Relaxed structures: HfTa2Nb3C6

In HfTa2Nb3C6, every Nb atom was replaced by V, Mo or W. Each began in the structure of HfTa2Nb3C6, and the atoms and the lattice relaxed within its symmetry.

HfTa2Nb3C6 (P4/mmm), relaxed in PBEsol (our DFT code):
{"group": "P4/mmm", "cell": {"a": 3.163, "c": 13.392}, "sites": [["C", "1a", 0, 0, 0], ["C", "1d", 0.5, 0.5, 0.5], ["C", "2g", 0, 0, 0.334], ["C", "2h", 0.5, 0.5, 0.1697], ["Hf", "1c", 0.5, 0.5, 0], ["Nb", "1b", 0, 0, 0.5], ["Nb", "2g", 0, 0, 0.1675], ["Ta", "2h", 0.5, 0.5, 0.3345]]}

HfTa2Nb3C6 (P4/mmm), relaxed in optPBE-vdW (VASP):
{"group": "P4/mmm", "cell": {"a": 3.2, "c": 13.544}, "sites": [["C", "1a", 0, 0, 0], ["C", "1d", 0.5, 0.5, 0.5], ["C", "2g", 0, 0, 0.334], ["C", "2h", 0.5, 0.5, 0.1697], ["Hf", "1c", 0.5, 0.5, 0], ["Nb", "1b", 0, 0, 0.5], ["Nb", "2g", 0, 0, 0.1674], ["Ta", "2h", 0.5, 0.5, 0.3344]]}

HfTa2Nb3C6 (P4/mmm), relaxed in r2SCAN+D3(BJ)-ATM (our DFT code):
{"group": "P4/mmm", "cell": {"a": 3.177, "c": 13.449}, "sites": [["C", "1a", 0, 0, 0], ["C", "1d", 0.5, 0.5, 0.5], ["C", "2g", 0, 0, 0.334], ["C", "2h", 0.5, 0.5, 0.1699], ["Hf", "1c", 0.5, 0.5, 0], ["Nb", "1b", 0, 0, 0.5], ["Nb", "2g", 0, 0, 0.1676], ["Ta", "2h", 0.5, 0.5, 0.3345]]}

HfTa2Nb3C6 (P4/mmm), relaxed in HSE06 (our DFT code):
{"group": "P4/mmm", "cell": {"a": 3.172, "c": 13.401}, "sites": [["C", "1a", 0, 0, 0], ["C", "1d", 0.5, 0.5, 0.5], ["C", "2g", 0, 0, 0.3341], ["C", "2h", 0.5, 0.5, 0.1702], ["Hf", "1c", 0.5, 0.5, 0], ["Nb", "1b", 0, 0, 0.5], ["Nb", "2g", 0, 0, 0.1687], ["Ta", "2h", 0.5, 0.5, 0.3354]]}

HfTa2Nb3C6 (P4/mmm), relaxed in HISS (our DFT code):
{"group": "P4/mmm", "cell": {"a": 3.163, "c": 13.359}, "sites": [["C", "1a", 0, 0, 0], ["C", "1d", 0.5, 0.5, 0.5], ["C", "2g", 0, 0, 0.334], ["C", "2h", 0.5, 0.5, 0.1704], ["Hf", "1c", 0.5, 0.5, 0], ["Nb", "1b", 0, 0, 0.5], ["Nb", "2g", 0, 0, 0.1686], ["Ta", "2h", 0.5, 0.5, 0.3354]]}

HfTa2V3C6 (P4/mmm), relaxed in PBEsol (our DFT code):
{"group": "P4/mmm", "cell": {"a": 3.072, "c": 12.951}, "sites": [["C", "1a", 0, 0, 0], ["C", "1d", 0.5, 0.5, 0.5], ["C", "2g", 0, 0, 0.3338], ["C", "2h", 0.5, 0.5, 0.1694], ["Hf", "1c", 0.5, 0.5, 0], ["Ta", "2h", 0.5, 0.5, 0.3348], ["V", "1b", 0, 0, 0.5], ["V", "2g", 0, 0, 0.1669]]}

HfTa2V3C6 (P4/mmm), relaxed in optPBE-vdW (VASP):
{"group": "P4/mmm", "cell": {"a": 3.112, "c": 13.122}, "sites": [["C", "1a", 0, 0, 0], ["C", "1d", 0.5, 0.5, 0.5], ["C", "2g", 0, 0, 0.3338], ["C", "2h", 0.5, 0.5, 0.1696], ["Hf", "1c", 0.5, 0.5, 0], ["Ta", "2h", 0.5, 0.5, 0.3348], ["V", "1b", 0, 0, 0.5], ["V", "2g", 0, 0, 0.1667]]}

HfTa2V3C6 (P4/mmm), relaxed in r2SCAN+D3(BJ)-ATM (our DFT code):
{"group": "P4/mmm", "cell": {"a": 3.084, "c": 13.006}, "sites": [["C", "1a", 0, 0, 0], ["C", "1d", 0.5, 0.5, 0.5], ["C", "2g", 0, 0, 0.3338], ["C", "2h", 0.5, 0.5, 0.1696], ["Hf", "1c", 0.5, 0.5, 0], ["Ta", "2h", 0.5, 0.5, 0.3349], ["V", "1b", 0, 0, 0.5], ["V", "2g", 0, 0, 0.1667]]}

HfTa2V3C6 (P4/mmm), relaxed in HSE06 (our DFT code):
{"group": "P4/mmm", "cell": {"a": 3.076, "c": 12.957}, "sites": [["C", "1a", 0, 0, 0], ["C", "1d", 0.5, 0.5, 0.5], ["C", "2g", 0, 0, 0.3339], ["C", "2h", 0.5, 0.5, 0.1699], ["Hf", "1c", 0.5, 0.5, 0], ["Ta", "2h", 0.5, 0.5, 0.3349], ["V", "1b", 0, 0, 0.5], ["V", "2g", 0, 0, 0.1669]]}

HfTa2V3C6 (P4/mmm), relaxed in HISS (our DFT code):
{"group": "P4/mmm", "cell": {"a": 3.064, "c": 12.905}, "sites": [["C", "1a", 0, 0, 0], ["C", "1d", 0.5, 0.5, 0.5], ["C", "2g", 0, 0, 0.3336], ["C", "2h", 0.5, 0.5, 0.1698], ["Hf", "1c", 0.5, 0.5, 0], ["Ta", "2h", 0.5, 0.5, 0.3353], ["V", "1b", 0, 0, 0.5], ["V", "2g", 0, 0, 0.1664]]}

HfTa2Mo3C6 (P4/mmm), unstable to distortion according to a learned potential, relaxed in PBEsol (our DFT code):
{"group": "P4/mmm", "cell": {"a": 3.118, "c": 13.234}, "sites": [["C", "1a", 0, 0, 0], ["C", "1d", 0.5, 0.5, 0.5], ["C", "2g", 0, 0, 0.3328], ["C", "2h", 0.5, 0.5, 0.1695], ["Hf", "1c", 0.5, 0.5, 0], ["Mo", "1b", 0, 0, 0.5], ["Mo", "2g", 0, 0, 0.1648], ["Ta", "2h", 0.5, 0.5, 0.3354]]}

HfTa2Mo3C6 (P4/mmm), unstable to distortion according to a learned potential, relaxed in optPBE-vdW (VASP):
{"group": "P4/mmm", "cell": {"a": 3.157, "c": 13.406}, "sites": [["C", "1a", 0, 0, 0], ["C", "1d", 0.5, 0.5, 0.5], ["C", "2g", 0, 0, 0.3327], ["C", "2h", 0.5, 0.5, 0.1697], ["Hf", "1c", 0.5, 0.5, 0], ["Mo", "1b", 0, 0, 0.5], ["Mo", "2g", 0, 0, 0.1642], ["Ta", "2h", 0.5, 0.5, 0.3355]]}

HfTa2Mo3C6 (P4/mmm), unstable to distortion according to a learned potential, relaxed in r2SCAN+D3(BJ)-ATM (our DFT code):
{"group": "P4/mmm", "cell": {"a": 3.131, "c": 13.297}, "sites": [["C", "1a", 0, 0, 0], ["C", "1d", 0.5, 0.5, 0.5], ["C", "2g", 0, 0, 0.3327], ["C", "2h", 0.5, 0.5, 0.1698], ["Hf", "1c", 0.5, 0.5, 0], ["Mo", "1b", 0, 0, 0.5], ["Mo", "2g", 0, 0, 0.1642], ["Ta", "2h", 0.5, 0.5, 0.3356]]}

HfTa2Mo3C6 (P4/mmm), unstable to distortion according to a learned potential, relaxed in HSE06 (our DFT code):
{"group": "P4/mmm", "cell": {"a": 3.122, "c": 13.244}, "sites": [["C", "1a", 0, 0, 0], ["C", "1d", 0.5, 0.5, 0.5], ["C", "2g", 0, 0, 0.3325], ["C", "2h", 0.5, 0.5, 0.1697], ["Hf", "1c", 0.5, 0.5, 0], ["Mo", "1b", 0, 0, 0.5], ["Mo", "2g", 0, 0, 0.1638], ["Ta", "2h", 0.5, 0.5, 0.3355]]}

HfTa2Mo3C6 (P4/mmm), unstable to distortion according to a learned potential, relaxed in HISS (our DFT code):
{"group": "P4/mmm", "cell": {"a": 3.109, "c": 13.212}, "sites": [["C", "1a", 0, 0, 0], ["C", "1d", 0.5, 0.5, 0.5], ["C", "2g", 0, 0, 0.3328], ["C", "2h", 0.5, 0.5, 0.1697], ["Hf", "1c", 0.5, 0.5, 0], ["Mo", "1b", 0, 0, 0.5], ["Mo", "2g", 0, 0, 0.164], ["Ta", "2h", 0.5, 0.5, 0.3355]]}

HfTa2W3C6 (P4/mmm), unstable to distortion according to a learned potential, relaxed in PBEsol (our DFT code):
{"group": "P4/mmm", "cell": {"a": 3.12, "c": 13.225}, "sites": [["C", "1a", 0, 0, 0], ["C", "1d", 0.5, 0.5, 0.5], ["C", "2g", 0, 0, 0.3331], ["C", "2h", 0.5, 0.5, 0.1692], ["Hf", "1c", 0.5, 0.5, 0], ["Ta", "2h", 0.5, 0.5, 0.3349], ["W", "1b", 0, 0, 0.5], ["W", "2g", 0, 0, 0.1655]]}

HfTa2W3C6 (P4/mmm), unstable to distortion according to a learned potential, relaxed in optPBE-vdW (VASP):
{"group": "P4/mmm", "cell": {"a": 3.159, "c": 13.388}, "sites": [["C", "1a", 0, 0, 0], ["C", "1d", 0.5, 0.5, 0.5], ["C", "2g", 0, 0, 0.333], ["C", "2h", 0.5, 0.5, 0.1693], ["Hf", "1c", 0.5, 0.5, 0], ["Ta", "2h", 0.5, 0.5, 0.335], ["W", "1b", 0, 0, 0.5], ["W", "2g", 0, 0, 0.1651]]}

HfTa2W3C6 (P4/mmm), unstable to distortion according to a learned potential, relaxed in r2SCAN+D3(BJ)-ATM (our DFT code):
{"group": "P4/mmm", "cell": {"a": 3.131, "c": 13.269}, "sites": [["C", "1a", 0, 0, 0], ["C", "1d", 0.5, 0.5, 0.5], ["C", "2g", 0, 0, 0.3329], ["C", "2h", 0.5, 0.5, 0.1694], ["Hf", "1c", 0.5, 0.5, 0], ["Ta", "2h", 0.5, 0.5, 0.3351], ["W", "1b", 0, 0, 0.5], ["W", "2g", 0, 0, 0.1651]]}

HfTa2W3C6 (P4/mmm), unstable to distortion according to a learned potential, relaxed in HSE06 (our DFT code):
{"group": "P4/mmm", "cell": {"a": 3.126, "c": 13.234}, "sites": [["C", "1a", 0, 0, 0], ["C", "1d", 0.5, 0.5, 0.5], ["C", "2g", 0, 0, 0.3332], ["C", "2h", 0.5, 0.5, 0.1695], ["Hf", "1c", 0.5, 0.5, 0], ["Ta", "2h", 0.5, 0.5, 0.335], ["W", "1b", 0, 0, 0.5], ["W", "2g", 0, 0, 0.1652]]}

HfTa2W3C6 (P4/mmm), unstable to distortion according to a learned potential, relaxed in HISS (our DFT code):
{"group": "P4/mmm", "cell": {"a": 3.115, "c": 13.189}, "sites": [["C", "1a", 0, 0, 0], ["C", "1d", 0.5, 0.5, 0.5], ["C", "2g", 0, 0, 0.3332], ["C", "2h", 0.5, 0.5, 0.1696], ["Hf", "1c", 0.5, 0.5, 0], ["Ta", "2h", 0.5, 0.5, 0.3351], ["W", "1b", 0, 0, 0.5], ["W", "2g", 0, 0, 0.1652]]}

HfTa2W3C6 (P4/mmm), held on the lattice of HfTa2Nb3C6, relaxed in r2SCAN (our DFT code):
{"group": "P4/mmm", "cell": {"a": 3.183, "c": 13.475}, "sites": [["C", "1a", 0, 0, 0], ["C", "1d", 0.5, 0.5, 0.5], ["C", "2g", 0, 0, 0.333], ["C", "2h", 0.5, 0.5, 0.1697], ["Hf", "1c", 0.5, 0.5, 0], ["Ta", "2h", 0.5, 0.5, 0.3354], ["W", "1b", 0, 0, 0.5], ["W", "2g", 0, 0, 0.1648]]}

HfTa2W3C6 (P4/mmm), held on the lattice of HfTa2Nb3C6, relaxed in PBEsol (our DFT code):
{"group": "P4/mmm", "cell": {"a": 3.163, "c": 13.392}, "sites": [["C", "1a", 0, 0, 0], ["C", "1d", 0.5, 0.5, 0.5], ["C", "2g", 0, 0, 0.3332], ["C", "2h", 0.5, 0.5, 0.1695], ["Hf", "1c", 0.5, 0.5, 0], ["Ta", "2h", 0.5, 0.5, 0.3351], ["W", "1b", 0, 0, 0.5], ["W", "2g", 0, 0, 0.1653]]}

HfTa2W3C6 (P4/mmm), held on the lattice of HfTa2Nb3C6, relaxed in optPBE-vdW (VASP):
{"group": "P4/mmm", "cell": {"a": 3.2, "c": 13.544}, "sites": [["C", "1a", 0, 0, 0], ["C", "1d", 0.5, 0.5, 0.5], ["C", "2g", 0, 0, 0.333], ["C", "2h", 0.5, 0.5, 0.1695], ["Hf", "1c", 0.5, 0.5, 0], ["Ta", "2h", 0.5, 0.5, 0.3352], ["W", "1b", 0, 0, 0.5], ["W", "2g", 0, 0, 0.1648]]}

HfTa2W3C6 (P4/mmm), held on the lattice of HfTa2Nb3C6, relaxed in r2SCAN+D3(BJ)-ATM (our DFT code):
{"group": "P4/mmm", "cell": {"a": 3.177, "c": 13.448}, "sites": [["C", "1a", 0, 0, 0], ["C", "1d", 0.5, 0.5, 0.5], ["C", "2g", 0, 0, 0.333], ["C", "2h", 0.5, 0.5, 0.1697], ["Hf", "1c", 0.5, 0.5, 0], ["Ta", "2h", 0.5, 0.5, 0.3354], ["W", "1b", 0, 0, 0.5], ["W", "2g", 0, 0, 0.1649]]}

HfTa2W3C6 (P4/mmm), held on the lattice of HfTa2Nb3C6, relaxed in HSE06 (our DFT code):
{"group": "P4/mmm", "cell": {"a": 3.172, "c": 13.4}, "sites": [["C", "1a", 0, 0, 0], ["C", "1d", 0.5, 0.5, 0.5], ["C", "2g", 0, 0, 0.3332], ["C", "2h", 0.5, 0.5, 0.1697], ["Hf", "1c", 0.5, 0.5, 0], ["Ta", "2h", 0.5, 0.5, 0.3352], ["W", "1b", 0, 0, 0.5], ["W", "2g", 0, 0, 0.1652]]}

HfTa2W3C6 (P4/mmm), held on the lattice of HfTa2Nb3C6, relaxed in HISS (our DFT code):
{"group": "P4/mmm", "cell": {"a": 3.163, "c": 13.359}, "sites": [["C", "1a", 0, 0, 0], ["C", "1d", 0.5, 0.5, 0.5], ["C", "2g", 0, 0, 0.3333], ["C", "2h", 0.5, 0.5, 0.1698], ["Hf", "1c", 0.5, 0.5, 0], ["Ta", "2h", 0.5, 0.5, 0.3353], ["W", "1b", 0, 0, 0.5], ["W", "2g", 0, 0, 0.1652]]}
